Tetragonal V4CuZn from first principles

This crystal was derived from Ti4NiZn (P4/mmm) by replacing Ti by V, then replacing Ni by Cu.

Method
Our DFT code relaxed the cell in r2SCAN, with our DFT code's soft PAW datasets, plane waves to 500 eV, Gaussian smearing of 0.1 eV. A copy was also relaxed with the hybrid HSE06 (our DFT code), PBEsol (our DFT code) and the machine-learned potential PET-OMat-S.

Computing times, on virtual CPUs of a shared AMD EPYC server
Method | k-points | One run
r2SCAN (our DFT code) | 15×15×3 | 36 s on 1 CPU
PBEsol (our DFT code) | 15×15×3 | 23 s on 1 CPU
rSCAN (VASP) | 15×15×3 | not given
HSE06 (our DFT code) | 12×12×3 | 38 s on 4 CPUs
PET-OMat-S | n/a | under 1 s on 1 CPU
One run is the wall time to compute the 6-atom cell from scratch, at fixed geometry with those k-points, plus any analysis of its bands, orbitals and charges, which differs between methods.

A machine-learned potential finds that this structure, once disturbed, distorts and gains at least 24 meV per atom. HSE06 tends to make a metal's bands too wide and its moments too large, so a GGA is often nearer to measurement. The density of states is a broadened average over interpolated bands, and can be 20% or more from the value at the Fermi level itself.

Structure
The crystal is tetragonal (P4/mmm). Its primitive cell in extended XYZ format, in Å:
6
Lattice="2.5073 0 0 0 2.5073 0 0 0 12.3983" pbc="T T T"
V 0 0 4.088
V 0 0 8.311
V 1.254 1.254 1.988
V 1.254 1.254 10.41
Cu 0 0 0
Zn 1.254 1.254 6.199

Stability
At 0 K, r2SCAN finds no imaginary vibration at the zone centre, though PBEsol finds it unstable against strain.

Properties
Formation energy (eV/atom): r2SCAN gives −0.006, HSE06 gives −0.004, PBEsol gives 0.014, PET-OMat-S gives 0.024
Volume per atom (Å³): r2SCAN gives 12.99, HSE06 gives 13.03, PBEsol gives 12.74, PET-OMat-S gives 13.27
Density of states at E_F (states/eV per atom): r2SCAN gives 0.71, HSE06 gives 0.48, PBEsol gives 0.83
Highest phonon at Γ (cm⁻¹): r2SCAN gives 304, HSE06 gives 320, PBEsol gives 300, PET-OMat-S gives 275

It has no band gap in r2SCAN, and the states at the Fermi level are mainly V d. It has none in HSE06 either.